Relaxed structures: TiGeO4

One point defect at a time was put into TiGeO4: Ti-on-Ge antisite; H interstitial. The perfect cell has 24 atoms. Its lattice was held, and the atoms relaxed.

A neutral Ti-on-Ge antisite in TiGeO4 (Cmmm), 24-atom cell, relaxed in r2SCAN:
{"group": "Immm", "cell": {"a": 6.384, "b": 6.42, "c": 11.576}, "sites": [["Ge", "2c", 0, 0, 0.5], ["Ge", "4i", 0, 0, 0.2522], ["O", "4e", 0.1962, 0.5, 0.5], ["O", "4f", 0.1996, 0.5, 0], ["O", "8l", 0, 0.1905, 0.3763], ["O", "8l", 0, 0.1931, 0.1301], ["O", "8m", 0.2011, 0.5, 0.2503], ["Ti", "2a", 0, 0, 0], ["Ti", "4j", 0, 0.5, 0.1257], ["Ti", "4j", 0, 0.5, 0.3746]]}

A neutral Ti-on-Ge antisite in TiGeO4 (Cmmm), 24-atom cell, relaxed in PBEsol:
{"group": "Immm", "cell": {"a": 6.401, "b": 6.428, "c": 11.565}, "sites": [["Ge", "2c", 0, 0, 0.5], ["Ge", "4i", 0, 0, 0.2519], ["O", "4e", 0.196, 0.5, 0.5], ["O", "4f", 0.1986, 0.5, 0], ["O", "8l", 0, 0.1915, 0.3763], ["O", "8l", 0, 0.1934, 0.1294], ["O", "8m", 0.2, 0.5, 0.2503], ["Ti", "2a", 0, 0, 0], ["Ti", "4j", 0, 0.5, 0.1257], ["Ti", "4j", 0, 0.5, 0.3749]]}

A neutral H interstitial in TiGeO4 (Cmmm), 24-atom cell, spin-polarized, relaxed in r2SCAN:
25
Lattice="-4.5141 0 -4.5142 4.5396 0 -4.5395 0.0128 -5.7881 -4.5268" pbc="T T T"
H 0.195 -4.399 -10.792
O 0.791 -4.399 -10.009
Ge -0.013 -2.866 -8.966
Ge 0.025 -0.041 -8.946
O -0.773 -4.399 -8.145
O -0.838 -1.468 -8.075
O 3.732 -4.399 -8.037
O 1.355 -2.951 -7.714
O -3.118 -2.975 -7.628
O 1.409 -0.034 -7.641
Ti -2.061 -4.399 -6.788
Ti 2.204 -4.399 -6.714
Ti -2.278 -1.469 -6.7
Ti 2.249 -1.541 -6.713
O -1.358 -2.973 -5.762
O 3.179 -2.942 -5.77
O -1.348 -0.068 -5.757
O 3.169 -0.037 -5.775
O 0.84 -4.399 -5.324
O -3.683 -1.47 -5.321
O 0.844 -1.54 -5.334
Ge 0.012 -2.969 -4.419
Ge -0.026 -0.143 -4.44
O -0.85 -1.542 -3.548
O 1.342 -0.059 -3.187

A neutral H interstitial in TiGeO4 (Cmmm), 24-atom cell, spin-polarized, relaxed in PBEsol (doubtful):
25
Lattice="-4.5264 0 -4.5265 4.5453 0 -4.5451 0.0095 -5.7825 -4.5358" pbc="T T T"
H 0.159 -4.395 -10.846
O 0.777 -4.395 -10.052
Ge -0.017 -2.87 -8.988
Ge 0.019 -0.044 -8.961
O -0.779 -4.395 -8.154
O -0.843 -1.475 -8.081
O 3.748 -4.395 -8.023
O -3.12 -2.965 -7.651
O 1.372 -2.959 -7.716
O 1.415 -0.042 -7.66
Ti -2.079 -4.395 -6.802
Ti 2.195 -4.395 -6.725
Ti -2.279 -1.495 -6.711
Ti 2.257 -1.511 -6.721
O -1.371 -2.965 -5.764
O 3.161 -2.95 -5.789
O -1.375 -0.056 -5.78
O 3.165 -0.042 -5.773
O 0.843 -1.531 -5.351
O 0.837 -4.395 -5.34
O -3.692 -1.476 -5.342
Ge -0.026 -0.137 -4.452
Ge 0.009 -2.963 -4.426
O -0.852 -1.532 -3.546
O 1.363 -0.048 -3.18
